Computed properties of Ca2PdAu3In2 (P3m1)

The starting structure is a calculated one from the Open Quantum Materials Database.

Structure relaxed by r2SCAN in our DFT code. Relaxed separately: the hybrid HSE06 (our DFT code), PBEsol (our DFT code) and the hybrid HSEsol+SOC (our DFT code).

Computing times, on virtual CPUs of a shared AMD EPYC server
Method | k-points | One run
r2SCAN (our DFT code) | 10×10×4 | 1.8 min on 1 CPU
PBEsol (our DFT code) | 10×10×4 | 56 s on 1 CPU
LAK (VASP) | 10×10×4 | not given
HSE06 (our DFT code) | 8×8×3 | 65 s on 6 CPUs
HSEsol+SOC (our DFT code) | 8×8×3 | 4.2 min on 16 CPUs
One run is the wall time to compute the 8-atom cell from scratch, at fixed geometry with those k-points, plus any analysis of its bands, orbitals and charges, which differs between methods.

HSE06 tends to make a metal's bands too wide and its moments too large, so a GGA is often nearer to measurement. HSEsol+SOC tends to make a metal's bands too wide and its moments too large, so a GGA is often nearer to measurement. HSEsol is HSE06's screened hybrid on PBEsol in place of PBE. The density of states is a broadened average over interpolated bands, and can be 20% or more from the value at the Fermi level itself.

Property | r2SCAN | HSE06 | PBEsol | HSEsol+SOC
Formation energy (eV/atom) | −0.695 | −0.673 | −0.636 | n/a
Volume per atom (Å³) | 21.80 | 22.05 | 21.21 | 21.10
Bulk modulus (GPa) | 78 | n/a | 83 | n/a
Density of states at E_F (states/eV per atom) | 0.45 | 0.38 | 0.47 | 0.39
Shear modulus (GPa) | 28 | n/a | 29 | n/a
Debye temperature from elasticity (K) | 206 | n/a | 208 | n/a
Highest phonon at Γ (cm⁻¹) | n/a | n/a | 207 | n/a

It has no band gap in r2SCAN. It has none in HSE06 or HSEsol+SOC either.

At 0 K, PBEsol finds no imaginary vibration at the zone centre.

The crystal is trigonal (P3m1). Its primitive cell in extended XYZ format, in Å:
8
Lattice="4.6927 0 0 -2.3463 4.064 0 0 0 9.143" pbc="T T T"
Ca 0 0 0.002
Ca 0 2.709 4.556
Pd 0 0 3.001
In 2.346 1.355 2.408
In 2.346 1.355 6.825
Au 0 0 5.959
Au 0 2.709 1.521
Au 0 2.709 7.713